Computed properties of AuZn2 (Immm)

AuZn2 was built from AuAg2 (Immm) by replacing Ag by Zn.

PBEsol: plane-wave DFT (VASP), gave the structure
r2SCAN: meta-GGA DFT (VASP), relaxed for itself

Computing times, on virtual CPUs of a shared Intel Xeon server
Method | k-points | One run
PBEsol (VASP) | 14×14×14 | 2 min on 1 CPU
MS-PBEl (VASP) | 14×14×14 | 2.7 min on 4 CPUs
r2SCAN (VASP) | 14×14×14 | 2.1 min on 6 CPUs
One run is the wall time to compute the 3-atom cell from scratch, at fixed geometry with those k-points, plus any analysis of its bands, orbitals and charges, which differs between methods.

The cell's proportions changed by 52% as it relaxed. A machine-learned potential finds that this structure, once disturbed, distorts and gains at least 7 meV per atom. The Fermi velocity is from interpolated bands, which at times puts it 10 to 20% too low. The density of states is a broadened average over interpolated bands, and can be 20% or more from the value at the Fermi level itself.

The crystal is orthorhombic (Immm). Its primitive cell in POSCAR format:
AuZn2
1.0
-3.3896 0 0
0 3.2116 0
1.6948 -1.6058 -4.1285
Zn Au
2 1
Direct
0.669 0.669 0.338
0.331 0.331 0.662
0 0 0

At 0 K, PBEsol finds no imaginary vibration at the zone centre. The machine-learned potential PET-OMat-S relaxes the crystal into a higher symmetry, or very nearly so.

Property | PBEsol | r2SCAN
Formation energy (eV/atom) | −0.177 | n/a
Volume per atom (Å³) | 14.98 | 15.30
Bulk modulus (GPa) | 119 | n/a
Density of states at E_F (states/eV per atom) | 0.26 | 0.25
Shear modulus (GPa) | 21 | n/a
Debye temperature from elasticity (K) | 181 | n/a
Highest phonon at Γ (cm⁻¹) | 175 | n/a
Mean Fermi velocity (10⁵ m/s) | 11.9 | 12.6

It has no band gap in PBEsol.